ScTiO3 (Pmn21)

ScTiO3 was derived from Sc2O3 (Pnma) by replacing 50% of the Sc by Y in an ordered pattern, then replacing Y by Ti.

Structure relaxed by HSE06 in our DFT code. Also run on that structure: G0W0@r2SCAN (VASP). Relaxed separately: r2SCAN (our DFT code) and the machine-learned potential MACE-MPA-0+D3(BJ).

Computing times, on virtual CPUs of a shared AMD EPYC server
Method | k-points | One run
HSE06 (our DFT code) | 4×7×2 | 2.5 min on 2 CPUs
r2SCAN (our DFT code) | 4×7×2 | 71 s on 1 CPU
TPSS (VASP) | 4×7×2 | not given
r2SCANh (our DFT code) | 2×4×1 | 54 s on 1 CPU
G0W0@r2SCAN (VASP) | 3×5×1 | not given
evGW@r2SCAN (VASP) | 2×4×1 | not given
MACE-MPA-0+D3(BJ) | n/a | under 1 s on 1 CPU
One run is the wall time to compute the 20-atom cell from scratch, at fixed geometry with those k-points, plus any analysis of its bands, orbitals and charges, which differs between methods.

The G0W0@r2SCAN k-mesh misses a band edge, which was reached by a step of 0.26 eV along the r2SCAN bands.

Orthorhombic, Pmn21 (No. 31), with a = 2.924 Å, b = 5.827 Å, c = 11.407 Å
O 2a (0, 0.762, 0.6074), 2a (0, 0.317, 0.9064), 2a (0, 0.933, 0.2260), 2a (0, 0.417, 0.2770), 2a (0, 0.111, 0.4224), 2a (0, 0.647, 0.0703)
Ti 2a (0, 0.836, 0.7876), 2a (0, 0.459, 0.4516)
Sc 2a (0, 0.344, 0.7152), 2a (0, 0.050, 0.0361)

Sc has 7 O at 2.00 to 2.38 Å.

At 0 K, MACE-MPA-0+D3(BJ) finds no imaginary vibration in a supercell of 40 atoms.

Method | Band gap (eV) | Formation energy (eV/atom) | Volume per atom (Å³) | Bulk modulus (GPa)
HSE06 | 0.82 | −3.262 | 9.72 | n/a
G0W0@r2SCAN | 0.57 | n/a | n/a | n/a
r2SCAN | 0.21 | −3.411 | 9.79 | n/a
MACE-MPA-0+D3(BJ) | n/a | −3.329 | 9.74 | 189

In HSE06 the gap is indirect. evGW@r2SCAN tends to overestimate gaps. The self-consistent evGW@r2SCAN in the program VASP gives a band gap of 0.67 eV.